Cd3FeC4O12 (P-1)

The starting structure is that of MgCd3C4O12 (R-3), with Mg replaced by Fe.

Method
VASP relaxed the atoms and the lattice in PBE+U, with PBE PAW potentials (C, O, Fe_pv, Cd), a 520 eV cutoff, Gaussian smearing of 0.05 eV, U = 5.3 eV on Fe d and 5×5×5 k-points along the computed cell's own vectors. r2SCAN was run once at that geometry, with no U, from the same starting spins. The spins are collinear and spin–orbit coupling is left out, so no moment has an orbital part. An atom's moment is the part within a sphere round it, so the atoms' moments needn't add up to the cell's. In a test, such moments on V to Ni lay typically 0.2 to 0.4 μB from measured ordered moments.

Computing times, on virtual CPUs of a shared server
Method | k-points | Work | Runs | Total CPU time
PBE+U (VASP) | 5×5×5 | 1 cell of 20 atoms, relaxed | 18 | 32 h
r2SCAN (VASP) | 5×5×5 | 1 cell of 20 atoms, fixed geometry | 1 | 1.9 h
A total includes any relaxation, mostly from another method's geometry, and further runs for band edges, spin states, other properties or references, whose cells and meshes can differ.

The relaxed crystal lies within 0.1 Å of the higher symmetry R-3. In a test of crystals so near a higher symmetry, about one in twenty had stopped over 1 meV per atom short of its minimum. The PBE+U formation energy is against the pure elements, each relaxed by the same method but with no U on Fe. It includes the fitted corrections of Wang et al. (2021) that the Materials Project uses: −0.687 eV for each O and −2.256 eV for each Fe. In a test on known compounds, such values lay typically 0.05 eV per atom from measured enthalpies, and over 0.18 in one case of ten. It doesn't show whether the crystal is stable against other compounds.

Results
Property | Method and value
Net spin moment of the 20-atom cell | PBE+U gives 4.00 μB, r2SCAN gives 4.00 μB
Formation energy | PBE+U gives −1.771 eV/atom
Volume | PBE+U gives 11.57 Å³ per atom

In PBE+U the state given has parallel spins, and a gap at the computed k-points. Its spins started with sizes of 5 μB on Fe. The crystal was relaxed from a start with parallel spins. No other order was tried, so the true one is left open. While the symmetry was kept, the lowest of these states had partly filled d levels and no gap. So it was relaxed again with no symmetry, which lets the d orbitals fill otherwise. That lowered it by 56 meV per atom, and gave the structure and values here. The orders weren't compared again. Any distortions of under 0.02 Å were then averaged out. The crystal started in the space group R-3 and ended in P-1. That change may belong to this one state at 0 K, and need not be seen in a sample.

Structure
The crystal is triclinic (P-1). Its 20-atom cell in fractional coordinates:
a, b, c = 4.927, 4.944, 11.284 Å; α, β, γ = 90.02°, 102.42°, 119.65°
C 0.749 0.8754 0.6149
C 0.7502 0.3771 0.1282
C 0.2513 0.1279 0.3837
C 0.25 0.6261 0.8704
O 0.9998 0.1478 0.616
O 0.0133 0.6373 0.1282
O 0.4762 0.8526 0.6164
O 0.4881 0.3801 0.128
O 0.7733 0.6243 0.6142
O 0.7486 0.1138 0.1281
O 0.5241 0.1506 0.3822
O 0.5121 0.6232 0.8706
O 0.2269 0.379 0.3844
O 0.2517 0.8895 0.8705
O 0.0004 0.8555 0.3826
O 0.9869 0.3659 0.8704
Fe 0.0001 0.5016 0.4993
Cd 0.0001 0.0016 0.9993
Cd 0.5026 0.7532 0.259
Cd 0.4977 0.2501 0.7396

Spin moments in μB, in the same order of atoms:
PBE+U: 0.01 0.00 0.01 0.00 0.02 0.00 0.02 0.00 0.02 0.00 0.02 0.00 0.02 0.00 0.02 0.00 3.77 0.00 0.00 0.00
r2SCAN: 0.01 0.00 0.01 0.00 0.03 0.00 0.03 0.00 0.04 0.00 0.03 0.00 0.04 0.00 0.03 0.00 3.67 0.00 0.00 0.00